Relaxed structures: Ta4AlC3

The amount of Cd in Ta4AlC3 was varied, by putting it in place of one Al atom in cells of 48 and 32 atoms. In each cell the atoms and the lattice relaxed.

Cd substituting for Al in Ta4AlC3 (P63/mmc), 16.7% Cd, relaxed in r2SCAN:
{"group": "P-62m", "cell": {"a": 5.413, "c": 24.325}, "sites": [["Al", "2c", "1/3", "2/3", 0], ["Al", "3g", 0, 0.6667, 0.5], ["C", "2e", 0, 0, 0.3586], ["C", "4h", "1/3", "2/3", 0.3586], ["C", "6i", 0, 0.3332, 0.2515], ["C", "6i", 0, 0.6667, 0.1439], ["Cd", "1a", 0, 0, 0], ["Ta", "2e", 0, 0, 0.1962], ["Ta", "4h", "1/3", "2/3", 0.1965], ["Ta", "6i", 0, 0.3333, 0.4079], ["Ta", "6i", 0, 0.3363, 0.0952], ["Ta", "6i", 0, 0.6668, 0.3062]]}

Cd substituting for Al in Ta4AlC3 (P63/mmc), 16.7% Cd, relaxed in PBEsol:
{"group": "P-62m", "cell": {"a": 5.388, "c": 24.212}, "sites": [["Al", "2c", "1/3", "2/3", 0], ["Al", "3g", 0, 0.6667, 0.5], ["C", "2e", 0, 0, 0.3587], ["C", "4h", "1/3", "2/3", 0.3587], ["C", "6i", 0, 0.3332, 0.2514], ["C", "6i", 0, 0.6668, 0.1437], ["Cd", "1a", 0, 0, 0], ["Ta", "2e", 0, 0, 0.1963], ["Ta", "4h", "1/3", "2/3", 0.1965], ["Ta", "6i", 0, 0.3333, 0.4077], ["Ta", "6i", 0, 0.3358, 0.0952], ["Ta", "6i", 0, 0.6667, 0.3061]]}

Cd substituting for Al in Ta4AlC3 (P63/mmc), 16.7% Cd, relaxed in HISS:
{"group": "P-62m", "cell": {"a": 5.383, "c": 24.237}, "sites": [["Al", "2d", "1/3", "2/3", 0.5], ["Al", "3f", 0, 0.3333, 0], ["C", "2e", 0, 0, 0.1417], ["C", "4h", "1/3", "2/3", 0.1417], ["C", "6i", 0, 0.3334, 0.3555], ["C", "6i", 0, 0.6668, 0.2484], ["Cd", "1b", 0, 0, 0.5], ["Ta", "2e", 0, 0, 0.3036], ["Ta", "4h", "1/3", "2/3", 0.3032], ["Ta", "6i", 0, 0.3332, 0.1938], ["Ta", "6i", 0, 0.6638, 0.4043], ["Ta", "6i", 0, 0.6667, 0.0925]]}

Cd substituting for Al in Ta4AlC3 (P63/mmc), 16.7% Cd, relaxed in HSE06:
{"group": "P-62m", "cell": {"a": 5.4, "c": 24.294}, "sites": [["Al", "2c", "1/3", "2/3", 0], ["Al", "3g", 0, 0.6667, 0.5], ["C", "2e", 0, 0, 0.3585], ["C", "4h", "1/3", "2/3", 0.3585], ["C", "6i", 0, 0.3332, 0.2516], ["C", "6i", 0, 0.6666, 0.1443], ["Cd", "1a", 0, 0, 0], ["Ta", "2e", 0, 0, 0.1963], ["Ta", "4h", "1/3", "2/3", 0.1967], ["Ta", "6i", 0, 0.3333, 0.4076], ["Ta", "6i", 0, 0.3362, 0.0956], ["Ta", "6i", 0, 0.6668, 0.3063]]}

Cd substituting for Al in Ta4AlC3 (P63/mmc), 25% Cd, relaxed in r2SCAN:
{"group": "P-6m2", "cell": {"a": 3.127, "c": 48.754}, "sites": [["Al", "1b", 0, 0, 0.5], ["Al", "2h", "1/3", "2/3", 0.2522], ["C", "2g", 0, 0, 0.1816], ["C", "2g", 0, 0, 0.3226], ["C", "2h", "1/3", "2/3", 0.0743], ["C", "2h", "1/3", "2/3", 0.4296], ["C", "2i", "2/3", "1/3", 0.1284], ["C", "2i", "2/3", "1/3", 0.3761], ["Cd", "1a", 0, 0, 0], ["Ta", "2g", 0, 0, 0.1008], ["Ta", "2g", 0, 0, 0.4035], ["Ta", "2h", "1/3", "2/3", 0.1554], ["Ta", "2h", "1/3", "2/3", 0.3487], ["Ta", "2i", "2/3", "1/3", 0.0505], ["Ta", "2i", "2/3", "1/3", 0.2064], ["Ta", "2i", "2/3", "1/3", 0.2981], ["Ta", "2i", "2/3", "1/3", 0.4541]]}

Cd substituting for Al in Ta4AlC3 (P63/mmc), 25% Cd, relaxed in PBEsol:
{"group": "P-6m2", "cell": {"a": 3.113, "c": 48.504}, "sites": [["Al", "1b", 0, 0, 0.5], ["Al", "2h", "1/3", "2/3", 0.252], ["C", "2g", 0, 0, 0.1814], ["C", "2g", 0, 0, 0.3224], ["C", "2h", "1/3", "2/3", 0.074], ["C", "2h", "1/3", "2/3", 0.4296], ["C", "2i", "2/3", "1/3", 0.1281], ["C", "2i", "2/3", "1/3", 0.376], ["Cd", "1a", 0, 0, 0], ["Ta", "2g", 0, 0, 0.1005], ["Ta", "2g", 0, 0, 0.4033], ["Ta", "2h", "1/3", "2/3", 0.1551], ["Ta", "2h", "1/3", "2/3", 0.3486], ["Ta", "2i", "2/3", "1/3", 0.0503], ["Ta", "2i", "2/3", "1/3", 0.2061], ["Ta", "2i", "2/3", "1/3", 0.298], ["Ta", "2i", "2/3", "1/3", 0.454]]}

Cd substituting for Al in Ta4AlC3 (P63/mmc), 25% Cd, relaxed in HISS:
{"group": "P-6m2", "cell": {"a": 3.111, "c": 48.524}, "sites": [["Al", "1b", 0, 0, 0.5], ["Al", "2h", "1/3", "2/3", 0.2523], ["C", "2g", 0, 0, 0.1817], ["C", "2g", 0, 0, 0.3228], ["C", "2h", "1/3", "2/3", 0.0748], ["C", "2h", "1/3", "2/3", 0.4294], ["C", "2i", "2/3", "1/3", 0.1287], ["C", "2i", "2/3", "1/3", 0.3761], ["Cd", "1a", 0, 0, 0], ["Ta", "2g", 0, 0, 0.1011], ["Ta", "2g", 0, 0, 0.4034], ["Ta", "2h", "1/3", "2/3", 0.1556], ["Ta", "2h", "1/3", "2/3", 0.3487], ["Ta", "2i", "2/3", "1/3", 0.051], ["Ta", "2i", "2/3", "1/3", 0.2065], ["Ta", "2i", "2/3", "1/3", 0.2983], ["Ta", "2i", "2/3", "1/3", 0.4538]]}

Cd substituting for Al in Ta4AlC3 (P63/mmc), 25% Cd, relaxed in HSE06:
{"group": "P-6m2", "cell": {"a": 3.121, "c": 48.636}, "sites": [["Al", "1b", 0, 0, 0.5], ["Al", "2h", "1/3", "2/3", 0.2523], ["C", "2g", 0, 0, 0.1818], ["C", "2g", 0, 0, 0.3227], ["C", "2h", "1/3", "2/3", 0.0747], ["C", "2h", "1/3", "2/3", 0.4295], ["C", "2i", "2/3", "1/3", 0.1287], ["C", "2i", "2/3", "1/3", 0.3761], ["Cd", "1a", 0, 0, 0], ["Ta", "2g", 0, 0, 0.1011], ["Ta", "2g", 0, 0, 0.4035], ["Ta", "2h", "1/3", "2/3", 0.1556], ["Ta", "2h", "1/3", "2/3", 0.3487], ["Ta", "2i", "2/3", "1/3", 0.051], ["Ta", "2i", "2/3", "1/3", 0.2066], ["Ta", "2i", "2/3", "1/3", 0.2983], ["Ta", "2i", "2/3", "1/3", 0.4539]]}
